Computed properties of Li4Au2SiSn (R3m)

Li4Au2SiSn was built from Li4Au2PbSn (R3m; itself made from Li2AuPb by substitution) by replacing Pb by Si.

Structure relaxed by PBEsol in the program Quantum ESPRESSO. Relaxed separately: the machine-learned potential MACE-MPA-0 and revPBE (GPAW).

Computing times, on virtual CPUs of a shared server
Method | k-points | One run
PBEsol (Quantum ESPRESSO) | 10×10×10 | 2.7 min on 8 CPUs
revPBE (GPAW) | 10×10×10 | not given
r2SCAN (VASP) | 10×10×10 | not given
MACE-MPA-0 | n/a | under 1 s on 1 CPU
One run is the wall time to compute the 8-atom cell from scratch, at fixed geometry with those k-points, plus any analysis of its bands, orbitals and charges, which differs between methods.

The density of states is a broadened average over interpolated bands, and can be 20% or more from the value at the Fermi level itself.

Formation energy (eV/atom): PBEsol gives −0.514, MACE-MPA-0 gives −0.488, revPBE gives −0.467
Volume per atom (Å³): PBEsol gives 15.11, MACE-MPA-0 gives 15.83, revPBE gives 16.29
Bulk modulus (GPa): MACE-MPA-0 gives 66
Density of states at E_F (states/eV per atom): PBEsol gives 0.25, revPBE gives 0.26

It has no band gap in PBEsol.

At 0 K, MACE-MPA-0 finds no imaginary vibration in a supercell of 32 atoms.

data_Li4Au2SiSn
_symmetry_space_group_name_H-M 'R3m'
_symmetry_Int_Tables_number 160
_cell_length_a 4.393
_cell_length_b 4.393
_cell_length_c 21.702
_cell_angle_alpha 90
_cell_angle_beta 90
_cell_angle_gamma 120
loop_
_atom_site_label
_atom_site_fract_x
_atom_site_fract_y
_atom_site_fract_z
Li1 0 0 0.118
Li2 0 0 0.7495
Li3 0 0 0.6293
Li4 0 0 0.2498
Sn1 0 0 0.4998
Au1 0 0 0.3694
Au2 0 0 0.8842
Si1 0 0 0